Crystal record: LaSnSe (I4/mmm)

The starting structure is a calculated one from the Alexandria database (agm003610783).

How was it computed?
Structure relaxed by r2SCAN in our DFT code. Relaxed separately: PBEsol (our DFT code) and the machine-learned potential PET-OMAD-S.

Computing times, on virtual CPUs of a shared AMD EPYC server
Method | k-points | One run
r2SCAN (our DFT code) | 8×8×8 | 47 s on 1 CPU
r2SCAN (VASP) | 8×8×8 | not given
PBEsol (our DFT code) | 8×8×8 | 33 s on 1 CPU
r2SCAN+SOC (our DFT code) | 8×8×8 | 57 s on 2 CPUs
mBEEF (VASP) | 8×8×8 | not given
HSE06 (our DFT code) | 8×8×8 | 40 s on 12 CPUs
PET-OMAD-S | n/a | under 1 s on 1 CPU
One run is the wall time to compute the 6-atom cell from scratch, at fixed geometry with those k-points, plus any analysis of its bands, orbitals and charges, which differs between methods.

The density of states is a broadened average over interpolated bands, and can be 20% or more from the value at the Fermi level itself.

Where are the atoms?
The crystal is tetragonal (I4/mmm). Its primitive cell in POSCAR format:
LaSnSe
1.0
4.2185 0 0
0 4.2185 0
-2.1093 -2.1093 9.6617
Se Sn La
2 2 2
Direct
0.3125 0.3125 0.625
0.6875 0.6875 0.375
0 0.5 0
0.5 0 0
0.1522 0.1522 0.3045
0.8478 0.8478 0.6955

What is known of its stability?
At 0 K, PET-OMAD-S finds a vibration that is very soft or unstable.

What does the calculation predict?
Property | r2SCAN | PBEsol | PET-OMAD-S
Formation energy (eV/atom) | −1.536 | −1.376 | −1.331
Volume per atom (Å³) | 28.66 | 27.38 | 27.74
Bulk modulus (GPa) | n/a | 62 | 54
Density of states at E_F (states/eV per atom) | 0.44 | 0.50 | n/a
Shear modulus (GPa) | n/a | 37 | 27
Debye temperature from elasticity (K) | n/a | 254 | 222

It has no band gap in r2SCAN, and the states at the Fermi level are mainly Sn p and La d. It has none in HSE06 either.